Relaxed structures: Li2MgSn

In Li2MgSn, every Mg atom was replaced by Be, Zn, Cd or Pb. Each began in the structure of Li2MgSn, and the atoms and the lattice relaxed within its symmetry.

Li2MgSn (F-43m), relaxed in PBEsol (GPAW):
{"group": "F-43m", "cell": {"a": 6.739}, "sites": [["Li", "4a", 0, 0, 0], ["Li", "4c", 0.25, 0.25, 0.25], ["Mg", "4b", 0, 0, 0.5], ["Sn", "4d", 0.25, 0.25, 0.75]]}

Li2MgSn (F-43m), relaxed in LDA (VASP):
{"group": "F-43m", "cell": {"a": 6.634}, "sites": [["Li", "4a", 0, 0, 0], ["Li", "4c", 0.25, 0.25, 0.25], ["Mg", "4b", 0, 0, 0.5], ["Sn", "4d", 0.25, 0.25, 0.75]]}

Li2MgSn (F-43m), relaxed in r2SCAN (GPAW):
{"group": "F-43m", "cell": {"a": 6.777}, "sites": [["Li", "4a", 0, 0, 0], ["Li", "4c", 0.25, 0.25, 0.25], ["Mg", "4b", 0, 0, 0.5], ["Sn", "4d", 0.25, 0.25, 0.75]]}

Li2MgSn (F-43m), relaxed in MS0 (VASP):
{"group": "F-43m", "cell": {"a": 6.736}, "sites": [["Li", "4a", 0, 0, 0], ["Li", "4c", 0.25, 0.25, 0.25], ["Mg", "4b", 0, 0, 0.5], ["Sn", "4d", 0.25, 0.25, 0.75]]}

Li2MgSn (F-43m), relaxed in HSE06 (VASP):
{"group": "F-43m", "cell": {"a": 6.747}, "sites": [["Li", "4a", 0, 0, 0], ["Li", "4c", 0.25, 0.25, 0.25], ["Mg", "4b", 0, 0, 0.5], ["Sn", "4d", 0.25, 0.25, 0.75]]}

Li2MgSn (F-43m), relaxed in sX-LDA (VASP):
{"group": "F-43m", "cell": {"a": 6.665}, "sites": [["Li", "4a", 0, 0, 0], ["Li", "4c", 0.25, 0.25, 0.25], ["Mg", "4b", 0, 0, 0.5], ["Sn", "4d", 0.25, 0.25, 0.75]]}

Li2BeSn (F-43m), relaxed in LDA (VASP):
{"group": "F-43m", "cell": {"a": 6.056}, "sites": [["Be", "4b", 0, 0, 0.5], ["Li", "4a", 0, 0, 0], ["Li", "4c", 0.25, 0.25, 0.25], ["Sn", "4d", 0.25, 0.25, 0.75]]}

Li2BeSn (F-43m), relaxed in r2SCAN (GPAW):
{"group": "F-43m", "cell": {"a": 6.202}, "sites": [["Be", "4b", 0, 0, 0.5], ["Li", "4a", 0, 0, 0], ["Li", "4c", 0.25, 0.25, 0.25], ["Sn", "4d", 0.25, 0.25, 0.75]]}

Li2BeSn (F-43m), relaxed in MS0 (VASP):
{"group": "F-43m", "cell": {"a": 6.141}, "sites": [["Be", "4b", 0, 0, 0.5], ["Li", "4a", 0, 0, 0], ["Li", "4c", 0.25, 0.25, 0.25], ["Sn", "4d", 0.25, 0.25, 0.75]]}

Li2BeSn (F-43m), relaxed in sX-LDA (VASP):
{"group": "F-43m", "cell": {"a": 6.111}, "sites": [["Be", "4b", 0, 0, 0.5], ["Li", "4a", 0, 0, 0], ["Li", "4c", 0.25, 0.25, 0.25], ["Sn", "4d", 0.25, 0.25, 0.75]]}

Li2ZnSn (F-43m), relaxed in PBEsol (GPAW):
{"group": "F-43m", "cell": {"a": 6.426}, "sites": [["Li", "4a", 0, 0, 0], ["Li", "4c", 0.25, 0.25, 0.25], ["Sn", "4d", 0.25, 0.25, 0.75], ["Zn", "4b", 0, 0, 0.5]]}

Li2ZnSn (F-43m), relaxed in LDA (VASP):
{"group": "F-43m", "cell": {"a": 6.321}, "sites": [["Li", "4a", 0, 0, 0], ["Li", "4c", 0.25, 0.25, 0.25], ["Sn", "4d", 0.25, 0.25, 0.75], ["Zn", "4b", 0, 0, 0.5]]}

Li2ZnSn (F-43m), relaxed in r2SCAN (GPAW):
{"group": "F-43m", "cell": {"a": 6.47}, "sites": [["Li", "4a", 0, 0, 0], ["Li", "4c", 0.25, 0.25, 0.25], ["Sn", "4d", 0.25, 0.25, 0.75], ["Zn", "4b", 0, 0, 0.5]]}

Li2ZnSn (F-43m), relaxed in MS0 (VASP):
{"group": "F-43m", "cell": {"a": 6.407}, "sites": [["Li", "4a", 0, 0, 0], ["Li", "4c", 0.25, 0.25, 0.25], ["Sn", "4d", 0.25, 0.25, 0.75], ["Zn", "4b", 0, 0, 0.5]]}

Li2ZnSn (F-43m), relaxed in HSE06 (VASP):
{"group": "F-43m", "cell": {"a": 6.471}, "sites": [["Li", "4a", 0, 0, 0], ["Li", "4c", 0.25, 0.25, 0.25], ["Sn", "4d", 0.25, 0.25, 0.75], ["Zn", "4b", 0, 0, 0.5]]}

Li2ZnSn (F-43m), relaxed in sX-LDA (VASP):
{"group": "F-43m", "cell": {"a": 6.458}, "sites": [["Li", "4a", 0, 0, 0], ["Li", "4c", 0.25, 0.25, 0.25], ["Sn", "4d", 0.25, 0.25, 0.75], ["Zn", "4b", 0, 0, 0.5]]}

Li2CdSn (F-43m), unstable to distortion according to a learned potential, relaxed in PBEsol (GPAW):
{"group": "F-43m", "cell": {"a": 6.703}, "sites": [["Cd", "4b", 0, 0, 0.5], ["Li", "4a", 0, 0, 0], ["Li", "4c", 0.25, 0.25, 0.25], ["Sn", "4d", 0.25, 0.25, 0.75]]}

Li2CdSn (F-43m), unstable to distortion according to a learned potential, relaxed in LDA (VASP):
{"group": "F-43m", "cell": {"a": 6.611}, "sites": [["Cd", "4b", 0, 0, 0.5], ["Li", "4a", 0, 0, 0], ["Li", "4c", 0.25, 0.25, 0.25], ["Sn", "4d", 0.25, 0.25, 0.75]]}

Li2CdSn (F-43m), unstable to distortion according to a learned potential, relaxed in MS0 (VASP):
{"group": "F-43m", "cell": {"a": 6.689}, "sites": [["Cd", "4b", 0, 0, 0.5], ["Li", "4a", 0, 0, 0], ["Li", "4c", 0.25, 0.25, 0.25], ["Sn", "4d", 0.25, 0.25, 0.75]]}

Li2CdSn (F-43m), unstable to distortion according to a learned potential, relaxed in HSE06 (VASP):
{"group": "F-43m", "cell": {"a": 6.76}, "sites": [["Cd", "4b", 0, 0, 0.5], ["Li", "4a", 0, 0, 0], ["Li", "4c", 0.25, 0.25, 0.25], ["Sn", "4d", 0.25, 0.25, 0.75]]}

Li2CdSn (F-43m), unstable to distortion according to a learned potential, relaxed in sX-LDA (VASP):
{"group": "F-43m", "cell": {"a": 6.721}, "sites": [["Cd", "4b", 0, 0, 0.5], ["Li", "4a", 0, 0, 0], ["Li", "4c", 0.25, 0.25, 0.25], ["Sn", "4d", 0.25, 0.25, 0.75]]}

Li2PbSn (F-43m), unstable to distortion according to a learned potential, relaxed in LDA (VASP):
{"group": "F-43m", "cell": {"a": 7.142}, "sites": [["Li", "4a", 0, 0, 0], ["Li", "4c", 0.25, 0.25, 0.25], ["Pb", "4b", 0, 0, 0.5], ["Sn", "4d", 0.25, 0.25, 0.75]]}

Li2PbSn (F-43m), unstable to distortion according to a learned potential, relaxed in r2SCAN (GPAW):
{"group": "F-43m", "cell": {"a": 7.295}, "sites": [["Li", "4a", 0, 0, 0], ["Li", "4c", 0.25, 0.25, 0.25], ["Pb", "4b", 0, 0, 0.5], ["Sn", "4d", 0.25, 0.25, 0.75]]}

Li2PbSn (F-43m), unstable to distortion according to a learned potential, relaxed in MS0 (VASP):
{"group": "F-43m", "cell": {"a": 7.205}, "sites": [["Li", "4a", 0, 0, 0], ["Li", "4c", 0.25, 0.25, 0.25], ["Pb", "4b", 0, 0, 0.5], ["Sn", "4d", 0.25, 0.25, 0.75]]}

Li2PbSn (F-43m), unstable to distortion according to a learned potential, relaxed in HSE06 (VASP):
{"group": "F-43m", "cell": {"a": 7.285}, "sites": [["Li", "4a", 0, 0, 0], ["Li", "4c", 0.25, 0.25, 0.25], ["Pb", "4b", 0, 0, 0.5], ["Sn", "4d", 0.25, 0.25, 0.75]]}

Li2PbSn (F-43m), unstable to distortion according to a learned potential, relaxed in sX-LDA (VASP):
{"group": "F-43m", "cell": {"a": 7.219}, "sites": [["Li", "4a", 0, 0, 0], ["Li", "4c", 0.25, 0.25, 0.25], ["Pb", "4b", 0, 0, 0.5], ["Sn", "4d", 0.25, 0.25, 0.75]]}

Li2CdSn (F-43m), held on the lattice of Li2MgSn, relaxed in PBEsol (GPAW):
{"group": "F-43m", "cell": {"a": 6.739}, "sites": [["Cd", "4b", 0, 0, 0.5], ["Li", "4a", 0, 0, 0], ["Li", "4c", 0.25, 0.25, 0.25], ["Sn", "4d", 0.25, 0.25, 0.75]]}

Li2CdSn (F-43m), held on the lattice of Li2MgSn, relaxed in LDA (VASP):
{"group": "F-43m", "cell": {"a": 6.634}, "sites": [["Cd", "4b", 0, 0, 0.5], ["Li", "4a", 0, 0, 0], ["Li", "4c", 0.25, 0.25, 0.25], ["Sn", "4d", 0.25, 0.25, 0.75]]}

Li2CdSn (F-43m), held on the lattice of Li2MgSn, relaxed in r2SCAN (GPAW):
{"group": "F-43m", "cell": {"a": 6.777}, "sites": [["Cd", "4b", 0, 0, 0.5], ["Li", "4a", 0, 0, 0], ["Li", "4c", 0.25, 0.25, 0.25], ["Sn", "4d", 0.25, 0.25, 0.75]]}

Li2CdSn (F-43m), held on the lattice of Li2MgSn, relaxed in MS0 (VASP):
{"group": "F-43m", "cell": {"a": 6.736}, "sites": [["Cd", "4b", 0, 0, 0.5], ["Li", "4a", 0, 0, 0], ["Li", "4c", 0.25, 0.25, 0.25], ["Sn", "4d", 0.25, 0.25, 0.75]]}

Li2CdSn (F-43m), held on the lattice of Li2MgSn, relaxed in HSE06 (VASP):
{"group": "F-43m", "cell": {"a": 6.747}, "sites": [["Cd", "4b", 0, 0, 0.5], ["Li", "4a", 0, 0, 0], ["Li", "4c", 0.25, 0.25, 0.25], ["Sn", "4d", 0.25, 0.25, 0.75]]}

Li2CdSn (F-43m), held on the lattice of Li2MgSn, relaxed in sX-LDA (VASP):
{"group": "F-43m", "cell": {"a": 6.665}, "sites": [["Cd", "4b", 0, 0, 0.5], ["Li", "4a", 0, 0, 0], ["Li", "4c", 0.25, 0.25, 0.25], ["Sn", "4d", 0.25, 0.25, 0.75]]}
